Orthorhombic InAl2B2N5 from first principles

This crystal was built from GaAl2B2N5 (Imm2; itself made from AlN by substitution) by replacing Ga by In.

We optimised the atoms and lattice with plane-wave HSE06 in our DFT code, keeping the symmetry. We then ran SCAN (VASP) on the result. For comparison we relaxed it with r2SCAN (our DFT code) and the machine-learned potential PET-OMat-S.

Computing times, on virtual CPUs of a shared AMD EPYC server
Method | k-points | One run
HSE06 (our DFT code) | 8×8×8 | 70 s on 4 CPUs
r2SCAN (our DFT code) | 8×8×8 | 56 s on 1 CPU
SCAN (VASP) | 8×8×8 | not given
DSH (our DFT code) | 5×5×5 | 77 s on 1 CPU
HSE06+BSE (VASP) | 9×9×9 | not given
PET-OMat-S | n/a | under 1 s on 1 CPU
One run is the wall time to compute the 10-atom cell from scratch, at fixed geometry with those k-points, plus any analysis of its bands, orbitals and charges, which differs between methods. One run of DSH (our DFT code) leaves out the run for its permittivity. The time of a method with +BSE in its name includes its semilocal bands and screening, but not the run whose gap it borrows.

The crystal is orthorhombic (Imm2). Its primitive cell in fractional coordinates:
a, b, c = 2.906, 4.366, 7.651 Å; α, β, γ = 73.42°, 100.95°, 90°
B 0.0996 0.8946 0.1992
B 0.9004 0.0938 0.8008
N 0.1857 0.5791 0.3714
N 0.6117 0.0813 0.2234
N 0 0.847 0
N 0.3883 0.3047 0.7766
N 0.8143 0.9505 0.6286
Al 0.7025 0.296 0.405
Al 0.2975 0.701 0.595
In 0.5 0.502 0

Al has 4 N at 1.87 to 1.90 Å; In has 4 N at 2.09 to 2.10 Å; B has 4 N at 1.57 to 1.70 Å.

Band gap (eV): HSE06 gives 3.36, r2SCAN gives 2.67, SCAN gives 2.65
Formation energy (eV/atom): HSE06 gives −0.741, r2SCAN gives −0.845, PET-OMat-S gives −0.743
Volume per atom (Å³): HSE06 gives 9.12, r2SCAN gives 9.20, PET-OMat-S gives 9.38
Bulk modulus (GPa): PET-OMat-S gives 215
Shear modulus (GPa): PET-OMat-S gives 124
Debye temperature from elasticity (K): PET-OMat-S gives 813

In HSE06 the gap is indirect. Local-orbital LDA in the program CP2K disagrees on the formation energy, giving −1.081 eV/atom. Excitons were added by the Bethe-Salpeter equation (HSE06+BSE, in VASP), on r2SCAN bands moved rigidly to the gap of HSE06. In tests, such excitons' binding energies lay 10 to 90% above those of published calculations. The ions are held still. In a polar crystal their screening weakens the real binding, at times severalfold if it is well under 1 eV. The equation's k-mesh and limited bands can put its refractive index 5% off, or 10% near the absorption edge. HSE06's gap is often 1 to 3 eV too narrow in a wide-gap crystal, and about 1 eV in a thin film, which puts the excitons too low by as much, and an index up to 15% too high. In HSE06+BSE, the lowest direct exciton's binding energy is 0.42 eV, the lowest bright exciton's energy is 2.97 eV and the mean refractive index at 589 nm is 2.34. The binding energy counts from the smallest direct gap, and that exciton is bright.

At 0 K, HSE06 finds no imaginary vibration at the zone centre.